Relaxed structures: Ni6SbTe2

Films of Ni6SbTe2 with (100) faces were cut to different thicknesses. Each has the bulk's composition, and bare surfaces. Indices refer to the conventional cell of the ordered crystal (I4mm). The in-plane lattice was held at the bulk's, and all atoms relaxed.

Ni6SbTe2 (I4mm), relaxed in r2SCAN:
{"group": "I4mm", "cell": {"a": 3.796, "c": 18.927}, "sites": [["Ni", "2a", 0, 0, 0.691], ["Ni", "2a", 0, 0, 0.9994], ["Ni", "4b", 0, 0.5, 0.0932], ["Ni", "4b", 0, 0.5, 0.4075], ["Sb", "2a", 0, 0, 0.501], ["Te", "2a", 0, 0, 0.1833], ["Te", "2a", 0, 0, 0.8235]]}

The (100) surface of Ni6SbTe2 (I4mm), 3.8 Å film, relaxed in r2SCAN:
18
Lattice="18.9278 0 0 0 3.7963 0 0 0 14.8796" pbc="T T F"
Te 12.293 1.898 5.806
Sb 0.397 1.898 5.962
Ni 17.682 0 6.064
Ni 10.783 0 6.572
Ni 1.921 0 6.746
Ni 9.365 1.898 6.822
Ni 13.128 0 7.244
Ni 7.755 0 7.332
Te 6.166 1.898 7.277
Ni 17.219 1.898 7.548
Te 15.63 0 7.602
Ni 3.664 1.898 7.635
Ni 18.829 0 8.057
Ni 11.385 1.898 8.133
Ni 1.319 1.898 8.308
Ni 8.218 1.898 8.815
Sb 9.86 0 8.918
Te 2.829 0 9.074

The (100) surface of Ni6SbTe2 (I4mm), 3.8 Å film, relaxed in PBEsol:
18
Lattice="18.8613 0 0 0 3.7591 0 0 0 14.8796" pbc="T T F"
Te 12.272 1.88 5.816
Sb 0.393 1.88 5.975
Ni 17.59 0 6.055
Ni 10.756 0 6.56
Ni 1.934 0 6.751
Ni 9.33 1.88 6.826
Ni 7.72 0 7.33
Ni 13.081 0 7.284
Te 6.132 1.88 7.281
Te 15.563 0 7.599
Ni 3.651 1.88 7.595
Ni 17.151 1.88 7.55
Ni 18.761 0 8.053
Ni 11.365 1.88 8.129
Ni 1.325 1.88 8.319
Ni 8.16 1.88 8.824
Sb 9.823 0 8.904
Te 2.842 0 9.064

The (100) surface of Ni6SbTe2 (I4mm), 5.6 Å film, relaxed in r2SCAN (doubtful: the cells may differ in a second way, such as a distortion that only some of them made, so their differences needn't come from the stated change):
27
Lattice="18.9278 0 0 0 3.7963 0 0 0 16.7591" pbc="T T F"
Te 6.205 1.898 5.967
Sb 0.268 1.898 6.427
Te 12.502 1.898 6.41
Ni 7.607 0 6.495
Ni 2.032 0 6.712
Ni 10.923 0 6.671
Ni 9.2 1.898 6.661
Ni 17.521 0 6.814
Ni 3.82 1.898 6.771
Ni 0.324 0 8.38
Te 3.936 0 8.38
Sb 9.132 0 8.38
Ni 12.929 0 8.38
Te 15.567 0 8.38
Ni 1.955 1.898 8.38
Ni 7.286 1.898 8.38
Ni 10.986 1.898 8.38
Ni 17.268 1.898 8.38
Ni 17.521 0 9.945
Ni 2.032 0 10.047
Ni 3.82 1.898 9.988
Ni 10.923 0 10.088
Ni 9.2 1.898 10.098
Ni 7.607 0 10.264
Sb 0.268 1.898 10.332
Te 12.502 1.898 10.35
Te 6.205 1.898 10.792

The (100) surface of Ni6SbTe2 (I4mm), 5.6 Å film, relaxed in PBEsol (doubtful: the cells may differ in a second way, such as a distortion that only some of them made, so their differences needn't come from the stated change):
27
Lattice="18.8613 0 0 0 3.7591 0 0 0 16.7591" pbc="T T F"
Te 6.138 1.88 5.992
Sb 0.266 1.88 6.434
Te 12.517 1.88 6.442
Ni 7.521 0 6.577
Ni 2.044 0 6.744
Ni 10.923 0 6.665
Ni 9.16 1.88 6.672
Ni 17.439 0 6.796
Ni 3.764 1.88 6.752
Ni 0.305 0 8.38
Te 4 0 8.38
Sb 9.142 0 8.38
Ni 12.915 0 8.38
Te 15.504 0 8.38
Ni 1.946 1.88 8.38
Ni 7.222 1.88 8.38
Ni 10.98 1.88 8.38
Ni 17.209 1.88 8.38
Ni 2.044 0 10.015
Ni 17.439 0 9.963
Ni 3.764 1.88 10.007
Ni 10.923 0 10.094
Ni 9.16 1.88 10.087
Ni 7.521 0 10.182
Sb 0.266 1.88 10.325
Te 12.517 1.88 10.317
Te 6.138 1.88 10.767

The (100) surface of Ni6SbTe2 (I4mm), 7.5 Å film, relaxed in r2SCAN:
36
Lattice="18.9278 0 0 0 3.7963 0 0 0 18.6387" pbc="T T F"
Te 12.165 1.898 5.957
Sb 0.537 1.898 6.343
Ni 17.843 0 6.41
Te 6.109 1.898 6.461
Ni 7.598 0 6.727
Ni 10.806 0 6.664
Ni 9.195 1.898 6.811
Ni 2.054 0 6.947
Ni 3.717 1.898 7.135
Te 15.657 0 7.739
Ni 13.046 0 7.908
Ni 17.261 1.898 7.947
Ni 11.222 1.898 8.298
Ni 0.107 0 8.454
Sb 9.209 0 8.556
Ni 1.818 1.898 8.629
Ni 7.436 1.898 8.68
Te 3.734 0 8.845
Te 13.198 1.898 9.794
Ni 11.282 0 10.009
Ni 16.9 0 9.959
Sb 18.673 1.898 10.083
Ni 9.571 1.898 10.185
Ni 1.758 0 10.34
Ni 7.797 0 10.691
Ni 3.582 1.898 10.731
Te 6.193 1.898 10.9
Ni 13.181 0 11.504
Ni 11.517 1.898 11.692
Ni 18.659 0 11.828
Ni 17.062 1.898 11.912
Ni 1.342 1.898 11.974
Te 15.573 0 12.178
Ni 8.379 1.898 12.228
Sb 10.001 0 12.296
Te 2.701 0 12.681

The (100) surface of Ni6SbTe2 (I4mm), 7.5 Å film, relaxed in PBEsol:
36
Lattice="18.8613 0 0 0 3.7591 0 0 0 18.6387" pbc="T T F"
Te 12.233 1.88 6.001
Sb 0.486 1.88 6.4
Ni 17.709 0 6.475
Te 6.057 1.88 6.482
Ni 10.807 0 6.623
Ni 7.541 0 6.754
Ni 9.175 1.88 6.793
Ni 2.038 0 6.963
Ni 3.682 1.88 7.102
Te 15.557 0 7.801
Ni 13.003 0 7.889
Ni 17.164 1.88 8.031
Ni 11.216 1.88 8.291
Ni 0.109 0 8.481
Sb 9.216 0 8.52
Ni 1.84 1.88 8.644
Ni 7.397 1.88 8.662
Te 3.759 0 8.832
Te 13.189 1.88 9.807
Ni 11.27 0 9.994
Ni 16.828 0 9.976
Sb 18.647 1.88 10.119
Ni 9.539 1.88 10.157
Ni 1.786 0 10.348
Ni 7.733 0 10.607
Ni 3.573 1.88 10.749
Te 6.127 1.88 10.838
Ni 13.113 0 11.537
Ni 11.469 1.88 11.676
Ni 18.606 0 11.846
Ni 16.971 1.88 11.884
Ni 1.376 1.88 12.015
Sb 9.917 0 12.239
Te 15.488 0 12.156
Ni 8.278 1.88 12.164
Te 2.803 0 12.637
